YScMg6 (P4/mmm)

YScMg6 was derived from YScIn6 (P4/mmm) by replacing In by Ga, then replacing Ga by Mg.

How was it computed?
The geometry is from r2SCAN (VASP, 450 eV cutoff) under symmetry constraints. Values from PBEsol (VASP), the machine-learned potential PET-MAD-S 1.6 and N12 (VASP) follow a separate relaxation.

Computing times, on virtual CPUs of a shared Intel Xeon server
Method | k-points | One run
r2SCAN (VASP) | 9×9×4 | 2.9 min on 1 CPU
PBEsol (VASP) | 9×9×4 | 92 s on 1 CPU
N12 (VASP) | 9×9×4 | 3.2 min on 1 CPU
PET-MAD-S 1.6 | n/a | under 1 s on 1 CPU
One run is the wall time to compute the 8-atom cell from scratch, at fixed geometry with those k-points, plus any analysis of its bands, orbitals and charges, which differs between methods.

N12 is a nonseparable gradient functional of the Minnesota family, fitted to molecules and solids. The density of states is a broadened average over interpolated bands, and can be 20% or more from the value at the Fermi level itself.

Where are the atoms?
Tetragonal, P4/mmm (No. 123), with a = 4.590 Å, c = 9.129 Å
Sc 1b (0, 0, 1/2)
Y 1a (0, 0, 0)
Mg 1c (1/2, 1/2, 0), 1d (1/2, 1/2, 1/2), 4i (0, 1/2, 0.258)

What does the calculation predict?
Method | Formation energy (eV/atom) | Volume per atom (Å³) | Bulk modulus (GPa) | Density of states at E_F (states/eV per atom)
r2SCAN | −0.054 | 24.04 | n/a | 0.85
PBEsol | −0.047 | 23.62 | n/a | 0.94
PET-MAD-S 1.6 | −0.050 | 24.37 | 41 | n/a
N12 | n/a | 23.19 | n/a | 0.93

It has no band gap in r2SCAN, and the states at the Fermi level are mainly Sc d and Y d.

What is known of its stability?
At 0 K, PET-MAD-S 1.6 finds no imaginary vibration in a supercell of 64 atoms.